Relaxed structures: MgYAuPb

One point defect at a time was put into strained MgYAuPb: Mg-on-Pb antisite; Au-on-Pb antisite. The perfect cell has 32 atoms. Its lattice was held, and the atoms relaxed.

MgYAuPb (I-4m2), under -1% of biaxial strain in the (001) plane, relaxed in PBE (VASP):
{"group": "I-4m2", "cell": {"a": 5.061, "c": 7.357}, "sites": [["Au", "2d", 0, 0.5, 0.75], ["Mg", "2b", 0, 0, 0.5], ["Pb", "2c", 0, 0.5, 0.25], ["Y", "2a", 0, 0, 0]]}

A neutral Mg-on-Pb antisite in MgYAuPb (I-4m2), under -1% of biaxial strain in the (001) plane, 32-atom cell, relaxed in PBE (VASP):
{"group": "I-4m2", "cell": {"a": 10.122, "c": 14.713}, "sites": [["Au", "2c", 0, 0.5, 0.25], ["Au", "2d", 0, 0.5, 0.75], ["Au", "4e", 0, 0, 0.2685], ["Au", "8g", 0.2294, 0.2294, 0.5], ["Mg", "2b", 0, 0, 0.5], ["Mg", "8i", 0, 0.2453, 0.6227], ["Mg", "8i", 0, 0.2498, 0.1254], ["Pb", "2a", 0, 0, 0], ["Pb", "4f", 0, 0.5, 0.5015], ["Pb", "8h", 0.2476, 0.2524, 0.75], ["Y", "8i", 0, 0.2489, 0.876], ["Y", "8i", 0, 0.2535, 0.3731]]}

A neutral Au-on-Pb antisite in MgYAuPb (I-4m2), under -1% of biaxial strain in the (001) plane, 32-atom cell, relaxed in PBE (VASP):
{"group": "I-4m2", "cell": {"a": 10.122, "c": 14.713}, "sites": [["Au", "2b", 0, 0, 0.5], ["Au", "2c", 0, 0.5, 0.25], ["Au", "2d", 0, 0.5, 0.75], ["Au", "4e", 0, 0, 0.2496], ["Au", "8g", 0.2493, 0.2493, 0], ["Mg", "8i", 0, 0.238, 0.6177], ["Mg", "8i", 0, 0.2522, 0.1258], ["Pb", "2a", 0, 0, 0], ["Pb", "4f", 0, 0.5, 0.0012], ["Pb", "8h", 0.2481, 0.2519, 0.25], ["Y", "8i", 0, 0.2395, 0.3806], ["Y", "8i", 0, 0.2521, 0.8736]]}
